Relaxed structures from a DFT study of Cr on Ti's site in TiO2 (I41/amd)

They can include metastable forms and reference structures, such as a clean host or a free molecule. Learned potentials proposed many of the starting structures, and made any amorphous part.

A periodic cell (CrO48Ti23, charge +2), relaxed in r2SCAN:
72
Lattice="0 0 9.58 -7.5551 7.5551 0 -9.4438 -1.8888 4.79" pbc="T T T"
Ti -3.806 2.839 1.171
Ti -7.549 6.584 1.222
O -5.652 2.846 1.584
O -9.436 6.65 1.611
O -3.733 2.821 3.139
O -7.541 2.784 3.18
O -11.322 6.58 3.186
O -7.555 6.557 3.194
Ti -5.658 -0.949 3.592
Ti -9.452 2.847 3.566
Ti -5.667 2.83 3.593
Ti -9.443 6.607 3.591
O -5.613 0.945 3.989
O -1.837 0.93 4.003
O -13.212 4.722 3.998
O -9.431 4.676 4.048
O -5.638 4.711 3.999
O -9.44 0.947 4.108
O -5.696 -0.94 5.581
O -9.453 -0.814 5.625
O -9.444 2.705 5.631
O -13.203 2.829 5.582
O -5.71 2.823 5.573
O -9.46 6.598 5.598
Ti -5.632 0.938 5.961
Cr -9.44 0.952 5.987
Ti -1.881 0.952 5.989
Ti -13.221 4.72 5.988
Ti -5.673 4.714 5.989
Ti -9.449 4.758 6.016
O -7.687 0.942 6.345
O -11.205 0.951 6.351
O -3.792 0.952 6.374
O -11.328 4.697 6.394
O -7.564 4.7 6.403
O -15.114 4.759 6.395
O -9.445 0.936 7.866
O -5.713 0.942 7.929
O -1.901 0.968 7.973
O -13.22 4.711 7.976
O -5.673 4.738 7.979
O -9.442 4.76 7.988
Ti -11.349 0.946 8.402
Ti -7.545 0.936 8.408
Ti -3.781 0.947 8.383
Ti -15.106 4.711 8.383
Ti -11.338 4.728 8.386
Ti -7.557 4.726 8.384
O -7.585 -0.942 8.786
O -11.288 2.825 8.789
O -7.586 2.845 8.791
O -3.812 2.831 8.778
O -11.351 6.618 8.786
O -7.552 6.656 8.834
O -11.333 0.939 10.354
O -7.572 0.948 10.351
O -3.756 0.952 10.362
O -15.127 4.72 10.375
O -11.331 4.722 10.374
O -7.557 4.738 10.39
Ti -7.537 -0.966 10.779
Ti -11.349 2.848 10.775
Ti -7.556 2.828 10.776
Ti -11.326 6.615 10.776
O -9.448 -0.932 11.204
O -5.666 -0.928 11.181
O -13.223 2.83 11.181
O -9.439 2.841 11.203
O -7.558 -0.914 12.77
O -11.326 2.79 12.769
Ti -9.44 -0.955 13.154
Ti -13.228 2.839 13.171

A periodic cell (CrO48Ti23, atomic moments summing to 1.8 μB), relaxed in r2SCAN:
72
Lattice="0 0 9.58 -7.5551 7.5551 0 -9.4438 -1.8888 4.79" pbc="T T T"
Ti -3.758 2.831 1.17
Ti -7.558 6.652 1.201
O -5.676 2.837 1.604
O -9.447 6.617 1.609
O -7.557 2.826 3.186
O -3.786 2.824 3.185
O -11.326 6.598 3.186
O -7.557 6.591 3.191
Ti -5.661 -0.949 3.59
Ti -9.453 2.79 3.607
Ti -5.697 2.841 3.585
Ti -9.441 6.588 3.607
O -9.439 0.943 4.036
O -5.661 0.946 3.994
O -1.86 0.933 3.995
O -13.214 4.719 3.994
O -9.444 4.686 4.03
O -5.665 4.724 3.994
O -9.446 -0.878 5.621
O -5.653 -0.947 5.573
O -13.243 2.837 5.573
O -9.441 2.769 5.625
O -5.665 2.843 5.574
O -9.449 6.598 5.585
Ti -5.689 0.946 5.962
Ti -1.892 0.938 5.984
Ti -13.22 4.721 5.986
Ti -9.439 4.687 5.991
Ti -5.669 4.727 5.984
Cr -9.445 0.948 6.076
O -11.355 0.944 6.381
O -7.539 0.947 6.382
O -3.774 0.944 6.394
O -15.111 4.748 6.396
O -11.333 4.706 6.396
O -7.555 4.731 6.399
O -9.443 0.938 7.869
O -5.657 0.941 7.976
O -1.883 0.945 7.979
O -13.218 4.715 7.978
O -9.437 4.727 7.981
O -5.669 4.728 7.975
Ti -11.401 0.935 8.368
Ti -7.486 0.949 8.368
Ti -3.748 0.933 8.374
Ti -15.112 4.726 8.38
Ti -11.329 4.715 8.381
Ti -7.555 4.743 8.398
O -7.575 -0.934 8.778
O -11.302 2.816 8.779
O -7.568 2.84 8.781
O -3.779 2.828 8.783
O -11.323 6.603 8.784
O -7.551 6.643 8.82
O -11.343 0.939 10.359
O -3.79 0.937 10.362
O -7.561 0.952 10.356
O -15.114 4.734 10.365
O -11.336 4.714 10.365
O -7.56 4.738 10.376
Ti -7.559 -0.935 10.777
Ti -11.328 2.823 10.776
Ti -7.551 2.844 10.77
Ti -11.33 6.607 10.774
O -9.445 -0.923 11.202
O -5.668 -0.939 11.181
O -13.223 2.84 11.18
O -9.447 2.822 11.201
O -7.547 -0.943 12.765
O -11.336 2.815 12.765
Ti -9.432 -0.903 13.188
Ti -13.225 2.836 13.167

A periodic cell (CrO48Ti23, charge -2, atomic moments summing to 3.6 μB), relaxed in r2SCAN:
72
Lattice="0 0 9.58 -7.5551 7.5551 0 -9.4438 -1.8888 4.79" pbc="T T T"
Ti -3.755 2.831 1.194
Ti -7.57 6.644 1.196
O -5.666 2.831 1.609
O -9.444 6.596 1.606
O -7.55 2.829 3.193
O -3.775 2.834 3.184
O -11.329 6.601 3.187
O -7.554 6.604 3.19
Ti -5.665 -0.949 3.589
Ti -9.439 2.806 3.621
Ti -5.659 2.83 3.582
Ti -9.441 6.604 3.604
O -9.447 0.948 4.009
O -5.655 0.946 3.996
O -1.893 0.943 3.992
O -13.222 4.725 3.997
O -9.442 4.723 4.002
O -5.662 4.723 3.998
O -9.445 -0.965 5.606
O -5.663 -0.948 5.577
O -13.229 2.839 5.577
O -5.66 2.837 5.579
O -9.447 2.858 5.605
O -9.444 6.615 5.576
Cr -9.446 0.946 5.988
Ti -1.896 0.949 5.991
Ti -5.7 0.954 5.99
Ti -13.229 4.724 5.985
Ti -9.444 4.694 5.991
Ti -5.672 4.727 5.993
O -11.355 0.946 6.373
O -7.535 0.948 6.371
O -3.774 0.948 6.397
O -15.105 4.714 6.398
O -11.34 4.737 6.397
O -7.554 4.742 6.397
O -9.447 0.944 7.97
O -5.677 0.947 7.973
O -1.894 0.947 7.983
O -13.226 4.721 7.977
O -9.45 4.729 7.981
O -5.668 4.728 7.978
Ti -11.303 0.94 8.349
Ti -7.561 0.944 8.356
Ti -3.77 0.936 8.373
Ti -15.102 4.722 8.384
Ti -11.319 4.714 8.385
Ti -7.541 4.72 8.393
O -7.557 -0.95 8.785
O -11.336 2.832 8.785
O -7.557 2.832 8.784
O -3.787 2.833 8.785
O -11.343 6.605 8.787
O -7.559 6.615 8.792
O -11.321 0.941 10.358
O -7.555 0.942 10.36
O -3.787 0.939 10.37
O -15.104 4.72 10.369
O -11.326 4.717 10.37
O -7.553 4.716 10.369
Ti -7.572 -0.93 10.78
Ti -11.329 2.826 10.779
Ti -7.563 2.839 10.778
Ti -11.343 6.613 10.776
O -5.662 -0.952 11.185
O -9.443 -0.94 11.194
O -13.218 2.831 11.183
O -9.437 2.82 11.195
O -7.551 -0.943 12.769
O -11.332 2.831 12.768
Ti -9.44 -0.934 13.199
Ti -13.211 2.824 13.167

A periodic cell (CrO48Ti23, charge -1, atomic moments summing to 2.7 μB), relaxed in r2SCAN:
72
Lattice="0 0 9.58 -7.5551 7.5551 0 -9.4438 -1.8888 4.79" pbc="T T T"
Ti -3.742 2.83 1.193
Ti -7.561 6.647 1.198
O -5.673 2.834 1.608
O -9.452 6.602 1.608
O -7.555 2.834 3.192
O -3.776 2.835 3.181
O -11.336 6.601 3.187
O -7.557 6.604 3.191
Ti -5.667 -0.943 3.592
Ti -9.439 2.809 3.624
Ti -5.662 2.834 3.581
Ti -9.442 6.606 3.604
O -9.444 0.944 4.009
O -5.656 0.946 3.994
O -1.896 0.944 3.993
O -13.219 4.721 3.997
O -9.446 4.719 4.004
O -5.66 4.725 3.998
O -9.449 -0.968 5.605
O -5.661 -0.949 5.576
O -13.233 2.836 5.575
O -5.66 2.841 5.578
O -9.444 2.855 5.606
O -9.442 6.617 5.577
Cr -9.444 0.945 5.988
Ti -1.896 0.94 5.988
Ti -5.702 0.95 5.986
Ti -13.223 4.723 5.987
Ti -9.441 4.686 5.99
Ti -5.669 4.723 5.989
O -11.355 0.945 6.37
O -7.531 0.948 6.37
O -3.77 0.95 6.398
O -15.107 4.716 6.4
O -11.336 4.735 6.4
O -7.547 4.743 6.399
O -9.443 0.942 7.968
O -5.668 0.938 7.971
O -1.89 0.934 7.982
O -13.221 4.717 7.978
O -9.441 4.72 7.982
O -5.663 4.718 7.977
Ti -11.31 0.94 8.351
Ti -7.576 0.944 8.351
Ti -3.78 0.938 8.372
Ti -15.11 4.724 8.383
Ti -11.33 4.714 8.385
Ti -7.551 4.723 8.393
O -7.549 -0.946 8.785
O -11.329 2.834 8.786
O -7.543 2.834 8.783
O -3.776 2.83 8.784
O -11.331 6.607 8.787
O -7.546 6.614 8.793
O -11.329 0.945 10.357
O -7.568 0.943 10.356
O -3.796 0.935 10.367
O -15.112 4.726 10.369
O -11.339 4.718 10.37
O -7.564 4.714 10.367
Ti -7.567 -0.932 10.778
Ti -11.321 2.821 10.778
Ti -7.55 2.839 10.775
Ti -11.333 6.612 10.777
O -9.443 -0.934 11.198
O -5.67 -0.941 11.186
O -13.218 2.838 11.185
O -9.444 2.831 11.198
O -7.554 -0.947 12.768
O -11.334 2.829 12.768
Ti -9.445 -0.925 13.203
Ti -13.215 2.83 13.17

A periodic cell (CrO48Ti23, charge +1, atomic moments summing to 0.9 μB), relaxed in r2SCAN:
72
Lattice="0 0 9.58 -7.5551 7.5551 0 -9.4438 -1.8888 4.79" pbc="T T T"
Ti -3.765 2.834 1.165
Ti -7.557 6.602 1.207
O -5.668 2.838 1.596
O -9.439 6.647 1.611
O -7.55 2.825 3.182
O -3.772 2.822 3.172
O -11.319 6.572 3.183
O -7.558 6.565 3.198
Ti -5.656 -0.953 3.59
Ti -9.456 2.781 3.56
Ti -5.689 2.838 3.584
Ti -9.441 6.585 3.6
O -9.441 0.947 4.01
O -5.643 0.943 3.989
O -1.858 0.922 4.003
O -13.216 4.719 3.996
O -5.651 4.72 3.995
O -9.439 4.659 4.063
O -5.655 -0.946 5.574
O -13.242 2.835 5.573
O -5.683 2.834 5.572
O -9.451 6.596 5.599
O -9.448 -0.799 5.65
O -9.442 2.683 5.665
Ti -5.668 0.944 5.954
Ti -1.892 0.964 5.985
Ti -13.224 4.72 5.984
Ti -5.672 4.72 5.981
Ti -9.446 4.758 6.002
Cr -9.435 0.957 6.078
O -11.322 0.941 6.376
O -7.57 0.938 6.374
O -3.779 0.946 6.387
O -11.328 4.677 6.391
O -7.566 4.699 6.401
O -15.119 4.773 6.393
O -9.44 0.935 7.876
O -5.669 0.944 7.962
O -1.888 0.945 7.976
O -13.22 4.714 7.972
O -5.677 4.748 7.974
O -9.439 4.754 7.991
Ti -11.395 0.935 8.372
Ti -7.488 0.947 8.38
Ti -3.752 0.938 8.375
Ti -15.111 4.722 8.381
Ti -11.334 4.716 8.382
Ti -7.559 4.746 8.395
O -7.575 -0.936 8.784
O -11.301 2.817 8.782
O -7.571 2.849 8.789
O -3.786 2.83 8.778
O -11.338 6.605 8.783
O -7.554 6.666 8.846
O -11.342 0.94 10.358
O -3.779 0.943 10.36
O -7.562 0.951 10.357
O -15.127 4.728 10.369
O -11.332 4.718 10.367
O -7.559 4.744 10.389
Ti -7.546 -0.95 10.775
Ti -11.345 2.837 10.772
Ti -7.541 2.825 10.769
Ti -11.331 6.613 10.769
O -9.445 -0.921 11.2
O -5.664 -0.933 11.178
O -13.231 2.831 11.175
O -9.447 2.824 11.198
O -7.545 -0.946 12.764
O -11.339 2.824 12.761
Ti -9.429 -0.892 13.156
Ti -13.232 2.838 13.167

A periodic cell (CrO48Ti23, charge +3, atomic moments summing to 0.8 μB), relaxed in r2SCAN:
72
Lattice="0 0 9.58 -7.5551 7.5551 0 -9.4438 -1.8888 4.79" pbc="T T T"
Ti -3.825 2.831 1.168
Ti -7.553 6.562 1.223
O -5.66 2.848 1.58
O -9.439 6.657 1.609
O -3.731 2.818 3.135
O -7.542 2.783 3.188
O -7.552 6.548 3.198
O -11.318 6.573 3.192
Ti -5.657 -0.947 3.587
Ti -5.668 2.831 3.596
Ti -9.452 2.853 3.559
Ti -9.437 6.612 3.595
O -5.601 0.942 3.982
O -1.834 0.931 3.996
O -13.21 4.719 3.996
O -9.428 4.676 4.05
O -5.631 4.708 3.998
O -9.437 0.947 4.115
O -5.7 -0.939 5.586
O -13.203 2.829 5.592
O -5.713 2.819 5.575
O -9.453 6.603 5.602
O -9.464 -0.816 5.652
O -9.45 2.711 5.651
Ti -5.61 0.935 5.964
Cr -9.432 0.959 5.99
Ti -1.872 0.954 5.991
Ti -13.218 4.722 5.992
Ti -5.669 4.709 5.989
Ti -9.445 4.772 6.022
O -11.211 0.949 6.323
O -7.686 0.934 6.321
O -3.783 0.945 6.371
O -11.326 4.692 6.384
O -7.562 4.688 6.402
O -15.118 4.759 6.383
O -9.445 0.938 7.858
O -5.715 0.949 7.923
O -1.9 0.98 7.977
O -13.221 4.714 7.971
O -9.445 4.775 7.989
O -5.677 4.75 7.983
Ti -7.541 0.938 8.417
Ti -11.353 0.954 8.412
Ti -3.781 0.953 8.382
Ti -15.105 4.712 8.389
Ti -11.341 4.737 8.389
Ti -7.561 4.729 8.383
O -7.583 -0.943 8.782
O -11.287 2.827 8.783
O -7.592 2.844 8.789
O -3.819 2.833 8.776
O -11.354 6.622 8.787
O -7.553 6.659 8.84
O -11.33 0.94 10.352
O -7.572 0.945 10.352
O -3.758 0.953 10.367
O -15.126 4.716 10.375
O -11.333 4.721 10.374
O -7.565 4.731 10.394
Ti -7.53 -0.976 10.776
Ti -11.351 2.847 10.772
Ti -7.564 2.818 10.774
Ti -11.329 6.609 10.771
O -9.443 -0.935 11.205
O -5.665 -0.928 11.182
O -13.222 2.819 11.182
O -9.443 2.835 11.204
O -7.558 -0.912 12.778
O -11.327 2.798 12.775
Ti -9.439 -0.955 13.143
Ti -13.232 2.84 13.163

A periodic cell (CrO48Ti23, charge +3, atomic moments summing to 0.8 μB), relaxed in r2SCAN:
72
Lattice="0 0 9.58 -7.5551 7.5551 0 -9.4438 -1.8888 4.79" pbc="T T T"
Ti -3.926 2.859 1.152
Ti -7.533 6.531 1.241
O -5.695 2.858 1.596
O -9.408 6.693 1.619
O -3.703 2.849 3.11
O -7.534 2.798 3.193
O -7.537 6.532 3.209
O -11.294 6.596 3.192
Ti -5.626 -0.931 3.581
Ti -9.431 2.862 3.604
Ti -5.67 2.859 3.613
Ti -9.419 6.625 3.607
O -5.552 0.968 3.982
O -1.794 0.952 4.004
O -13.178 4.749 4.012
O -5.607 4.727 4.009
O -9.419 0.94 4.128
O -9.435 4.681 4.057
O -5.712 -0.908 5.597
O -13.215 2.849 5.588
O -5.7 2.846 5.59
O -9.43 6.613 5.604
O -9.399 -0.773 5.714
O -9.368 2.718 5.653
Ti -5.566 0.96 5.933
Cr -9.635 0.906 5.98
Ti -1.859 0.935 5.999
Ti -13.211 4.732 5.997
Ti -9.432 4.748 6.027
Ti -5.66 4.75 5.998
O -11.259 0.984 6.189
O -7.588 0.977 6.245
O -3.737 0.96 6.396
O -11.314 4.713 6.396
O -7.544 4.733 6.409
O -15.102 4.771 6.398
O -9.452 0.984 7.783
O -5.692 0.955 7.927
O -1.868 1 7.991
O -13.203 4.739 7.981
O -9.426 4.788 7.991
O -5.664 4.781 7.987
Ti -7.496 0.96 8.403
Ti -3.744 0.97 8.392
Ti -15.089 4.731 8.383
Ti -11.324 4.76 8.39
Ti -7.54 4.752 8.383
Ti -11.359 0.979 8.482
O -7.596 -0.913 8.76
O -11.268 2.85 8.797
O -7.588 2.856 8.777
O -3.845 2.853 8.773
O -11.328 6.643 8.797
O -7.534 6.689 8.869
O -7.561 0.96 10.341
O -11.343 0.959 10.358
O -3.741 0.982 10.373
O -15.104 4.749 10.369
O -11.303 4.747 10.385
O -7.563 4.731 10.392
Ti -7.502 -0.948 10.774
Ti -7.601 2.818 10.776
Ti -11.343 2.892 10.799
Ti -11.291 6.645 10.781
O -9.417 -0.908 11.214
O -5.638 -0.899 11.179
O -9.441 2.832 11.219
O -13.21 2.862 11.192
O -7.524 -0.904 12.762
O -11.314 2.788 12.788
Ti -9.397 -0.938 13.125
Ti -13.212 2.869 13.178

A periodic cell (CrO96Ti47, charge +2), relaxed in r2SCAN:
144
Lattice="0 -7.5551 9.58 0 7.5551 9.58 -11.3326 -7.5551 0" pbc="T T T"
O -3.766 -2.831 0.793
Ti -7.513 -4.725 1.173
O -5.68 -4.723 1.584
O -1.88 -0.91 1.601
O -7.598 -4.723 3.143
O -11.331 -8.521 3.189
O -3.793 -4.724 3.175
O -3.774 -0.949 3.181
Ti -9.438 -8.503 3.594
Ti -9.431 -4.724 3.633
Ti -5.669 -4.724 3.592
Ti -1.891 -0.951 3.593
O -9.475 -6.608 4
O -5.682 -6.609 3.99
O -5.682 -2.839 3.991
O -1.893 -2.839 3.995
O -1.851 0.941 4
O -9.442 -8.5 5.581
O -9.46 -4.723 5.578
O -5.677 -4.724 5.567
O -1.896 -4.728 5.573
O -5.667 -0.947 5.572
O -1.894 -0.95 5.581
O -1.872 2.829 5.578
Ti -9.427 -10.391 5.981
Ti -9.444 -6.625 5.999
Ti -5.673 -6.616 5.983
Ti -9.444 -2.818 5.994
Ti -5.674 -2.833 5.984
Ti -1.906 -2.843 5.976
Ti -5.659 0.94 5.984
Ti -1.888 0.927 5.994
O -7.56 -6.609 6.397
O -3.781 -6.614 6.391
O -11.331 -2.825 6.412
O -7.561 -2.84 6.397
O -3.781 -2.835 6.392
O -0.001 -2.84 6.395
O -3.771 0.948 6.397
O 0 0.932 6.413
O -9.445 -10.424 7.972
O -9.45 -6.626 7.984
O -5.67 -6.614 7.973
O -1.887 -6.581 7.972
O -1.885 -2.868 7.974
O -9.451 -2.822 7.983
O -5.671 -2.833 7.974
O -5.661 0.94 7.974
O -1.881 0.929 7.984
O -1.881 4.732 7.983
Ti -0.003 -2.821 8.338
Ti -7.548 -10.39 8.376
Ti -7.552 -6.617 8.387
Ti -3.783 -6.611 8.376
Ti -7.554 -2.835 8.386
Ti -3.787 -2.831 8.376
Ti -7.547 0.939 8.375
Ti -3.778 0.943 8.386
Ti 0.001 0.942 8.386
Ti 0 4.722 8.387
O -11.331 -8.54 8.83
O -7.553 -8.508 8.788
O -3.777 -8.494 8.788
O -11.331 -4.724 8.808
O -7.559 -4.725 8.79
O -3.795 -4.722 8.784
O -7.555 -0.942 8.789
O -3.776 -0.949 8.789
O -3.77 2.834 8.789
O 0 6.647 8.827
O -0.001 -4.722 8.886
O -7.589 -10.399 10.371
O -7.565 -6.616 10.374
O -3.745 -6.604 10.371
O -0.001 -6.482 10.402
O -0.001 -2.969 10.409
O -11.331 -2.82 10.39
O -7.565 -2.835 10.374
O -3.745 -2.84 10.371
O -7.587 0.949 10.371
O -3.765 0.944 10.374
O 0 0.93 10.391
Cr -11.327 -12.275 10.775
Ti -11.331 -8.468 10.8
Ti -7.553 -8.505 10.775
Ti -3.777 -8.498 10.774
Ti -11.33 -4.72 10.793
Ti -7.562 -4.727 10.769
Ti -3.809 -4.722 10.754
Ti -7.553 -0.948 10.774
Ti -3.778 -0.944 10.775
Ti -3.763 2.835 10.769
Ti 0.001 6.584 10.799
O -9.578 -12.282 11.142
O -1.755 -4.725 11.149
O -9.451 -8.536 11.181
O -5.665 -8.502 11.175
O -9.442 -4.723 11.183
O -5.647 -4.724 11.164
O -1.879 -0.982 11.181
O -9.451 -0.91 11.181
O -5.665 -0.945 11.174
O -1.886 2.832 11.183
O -11.329 -12.281 12.664
O -3.732 -4.725 12.725
O -7.557 -8.498 12.761
O -11.331 -4.723 12.766
O -7.536 -4.724 12.755
O -7.556 -0.95 12.761
O -3.773 -0.944 12.761
O 0.001 -0.926 12.769
Ti -9.438 -8.496 13.174
Ti -5.665 -8.501 13.167
Ti -9.434 -4.721 13.17
Ti -5.66 -4.725 13.171
Ti -1.899 -4.726 13.208
Ti -5.665 -0.947 13.166
Ti -1.892 -0.946 13.175
Ti -1.895 2.828 13.171
O -9.476 -10.389 13.58
O -9.435 -6.608 13.575
O -5.647 -6.609 13.572
O -9.435 -2.835 13.574
O -5.647 -2.839 13.57
O -1.851 -2.842 13.579
O -1.893 0.942 13.573
O -5.657 -4.724 15.148
O -9.441 -8.498 15.161
O -9.438 -4.72 15.153
O -5.666 -0.947 15.151
O -1.891 -0.949 15.16
Ti -9.428 -6.604 15.558
Ti -5.658 -2.834 15.563
Ti -1.886 -2.826 15.577
Ti -1.903 0.942 15.56
O -7.551 -6.613 15.972
O -7.551 -2.833 15.97
O -3.771 -2.839 15.976
O 0.001 0.951 15.975
O -9.447 -6.578 17.554
O -5.661 -2.833 17.552
Ti -11.331 -6.625 17.924
Ti -3.779 -2.829 17.965
O -7.533 -4.725 18.363

A periodic cell (CrO96Ti47, atomic moments summing to 1.8 μB), relaxed in r2SCAN:
144
Lattice="0 -7.5551 9.58 0 7.5551 9.58 -11.3326 -7.5551 0" pbc="T T T"
O -3.773 -2.83 0.784
Ti -7.565 -4.726 1.176
Ti -0.001 -0.912 1.195
O -5.659 -4.722 1.605
O -1.89 -0.933 1.599
O -7.543 -4.724 3.188
O -3.767 -4.723 3.183
O -3.776 -0.939 3.182
O 0.001 -0.945 3.18
Ti -9.444 -8.5 3.586
Ti -9.385 -4.723 3.57
Ti -5.642 -4.723 3.588
Ti -1.887 -0.945 3.586
O -9.464 -6.603 3.986
O -5.66 -6.611 3.993
O -5.66 -2.834 3.994
O -1.881 -2.833 3.995
O -1.865 0.951 3.986
O -9.447 -8.496 5.573
O -9.456 -4.723 5.565
O -5.664 -4.723 5.577
O -1.892 -4.723 5.577
O -5.667 -0.945 5.576
O -1.886 -0.942 5.574
O -1.879 2.833 5.565
Ti -9.444 -10.386 5.985
Ti -9.451 -6.608 5.982
Ti -5.669 -6.612 5.983
Ti -9.452 -2.836 5.982
Ti -5.669 -2.834 5.983
Ti -1.886 -2.834 5.986
Ti -5.663 0.944 5.983
Ti -1.88 0.946 5.982
O -7.561 -6.607 6.387
O -3.779 -6.614 6.386
O -7.561 -2.839 6.387
O -3.778 -2.828 6.387
O 0.001 -2.846 6.403
O -3.771 0.95 6.387
O 0.001 0.941 6.401
O 0 4.725 6.4
O -9.44 -10.393 7.97
O -9.448 -6.622 7.973
O -5.669 -6.612 7.967
O -1.891 -6.608 7.97
O -9.449 -2.826 7.973
O -5.669 -2.833 7.968
O -1.89 -2.838 7.972
O -5.662 0.942 7.968
O -1.883 0.935 7.973
O -1.884 4.729 7.972
Ti -7.555 -10.389 8.374
Ti -7.556 -6.614 8.377
Ti -3.777 -6.611 8.374
Ti 0 -6.57 8.396
Ti 0 -2.875 8.395
Ti -7.558 -2.837 8.377
Ti -3.779 -2.828 8.375
Ti -7.554 0.938 8.375
Ti -3.774 0.947 8.377
Ti 0.001 0.928 8.399
Ti -0.001 4.736 8.399
O -11.33 -12.277 8.815
O -7.552 -8.501 8.781
O -3.776 -8.499 8.781
O -11.331 -4.723 8.793
O -7.559 -4.725 8.783
O -3.785 -4.719 8.779
O 0.001 -0.974 8.812
O -7.553 -0.949 8.781
O -3.776 -0.94 8.781
O -3.771 2.836 8.783
O -0.001 6.638 8.811
O -7.541 -10.388 10.358
O -7.56 -6.615 10.364
O -3.793 -6.611 10.358
O -0.001 -6.55 10.403
O 0 -2.896 10.403
O -7.561 -2.835 10.364
O -3.794 -2.827 10.358
O -7.54 0.938 10.358
O -3.773 0.946 10.364
O 0.001 0.929 10.377
O -0.001 4.736 10.376
Ti -11.33 -8.532 10.775
Ti -7.553 -8.505 10.77
Ti -3.778 -8.495 10.77
Ti -7.553 -4.726 10.77
Ti -3.766 -4.718 10.755
Ti -7.553 -0.947 10.771
Ti -3.778 -0.943 10.771
Ti -3.779 2.836 10.77
Ti 0.001 2.833 10.768
Cr 0 -4.721 10.856
O -9.421 -12.278 11.172
O -9.441 -8.51 11.178
O -5.666 -8.5 11.181
O -9.446 -4.722 11.181
O -5.673 -4.721 11.186
O -1.911 -4.721 11.172
O -1.889 -0.954 11.179
O -9.442 -0.934 11.179
O -5.666 -0.944 11.181
O -1.885 2.833 11.181
O 0.001 -4.722 12.655
O -7.555 -8.507 12.761
O -7.564 -4.724 12.763
O -3.788 -4.722 12.768
O -3.775 -0.951 12.761
O -7.556 -0.94 12.761
O 0.001 -0.946 12.76
O 0.001 2.832 12.761
Ti -1.946 -4.721 13.149
Ti -9.444 -8.499 13.166
Ti -5.665 -8.5 13.168
Ti -9.451 -4.721 13.17
Ti -5.69 -4.722 13.168
Ti -5.665 -0.945 13.167
Ti -1.887 -0.945 13.166
Ti -1.881 2.831 13.17
O -9.464 -10.396 13.566
O -9.448 -6.612 13.575
O -5.669 -6.611 13.574
O -9.448 -2.831 13.574
O -5.67 -2.834 13.573
O -1.865 -2.842 13.565
O -1.881 0.941 13.574
O -9.448 -8.503 15.153
O -9.442 -4.721 15.157
O -5.669 -4.722 15.157
O -5.667 -0.945 15.156
O -1.886 -0.949 15.153
Ti -9.445 -6.611 15.566
Ti -5.663 -2.834 15.563
Ti -1.881 -2.838 15.562
Ti -1.887 0.941 15.565
O -7.554 -6.615 15.967
O -7.553 -2.83 15.966
O -3.771 -2.836 15.967
O 0 0.958 15.982
O -5.662 -2.834 17.547
O -9.442 -6.609 17.552
Ti -3.776 -2.83 17.956
O -7.546 -4.725 18.359
